Computed properties of TaVIr2 (I4mm)

TaVIr2 was built from VIr (P4/mmm) by making a 1 + 1 superlattice of V and Ta (001) planes, then rearranging the Ta and V atoms into a pattern of space group I4mm.

How was it computed?
We optimised the atoms and lattice with plane-wave r2SCAN in VASP, keeping the symmetry. For comparison we relaxed it with PBEsol (VASP) and the machine-learned potential SevenNet-l3i5.

Computing times, on virtual CPUs of a shared Intel Xeon server
Method | k-points | One run
r2SCAN (VASP) | 6×6×6 | not given
r2SCAN (GPAW) | 6×6×6 | 15 min on 8 CPUs
PBEsol (VASP) | 6×6×6 | not given
v2-sregTM (VASP) | 6×6×6 | not given
r2SCAN+rVV10 (VASP) | 6×6×6 | not given
SevenNet-l3i5 | n/a | 1.3 s on 1 CPU
One run is the wall time to compute the 16-atom cell from scratch, at fixed geometry with those k-points, plus any analysis of its bands, orbitals and charges, which differs between methods.

The density of states is a broadened average over interpolated bands, and can be 20% or more from the value at the Fermi level itself.

Where are the atoms?
The crystal is tetragonal, I4mm (No. 107), with a = 5.635 Å, c = 14.955 Å. Its sites are Ta 2a (0, 0, 0.0032), 4b (0, 1/2, 0.4996), 2a (0, 0, 0.2474); V 2a (0, 0, 0.4972), 4b (0, 1/2, 0.2502), 2a (0, 0, 0.7529); Ir 8c (0.257, 0.257, 0.1300), 8c (0.251, 0.251, 0.3699).

What is known of its stability?
At 0 K, SevenNet-l3i5 finds no imaginary vibration in a supercell of 64 atoms. In r2SCAN another ordering, of space group P4/mmm, lies 11 meV/atom lower.

What does the calculation predict?
Method | Formation energy (eV/atom) | Volume per atom (Å³) | Bulk modulus (GPa) | Density of states within 0.4 eV of E_F (states/eV per atom)
r2SCAN | −0.600 | 14.84 | n/a | 0.89
PBEsol | −0.538 | 14.59 | n/a | 0.94
SevenNet-l3i5 | −0.547 | 15.06 | 269 | n/a

It has no band gap in r2SCAN, and the states at the Fermi level are mainly V d and Ir d.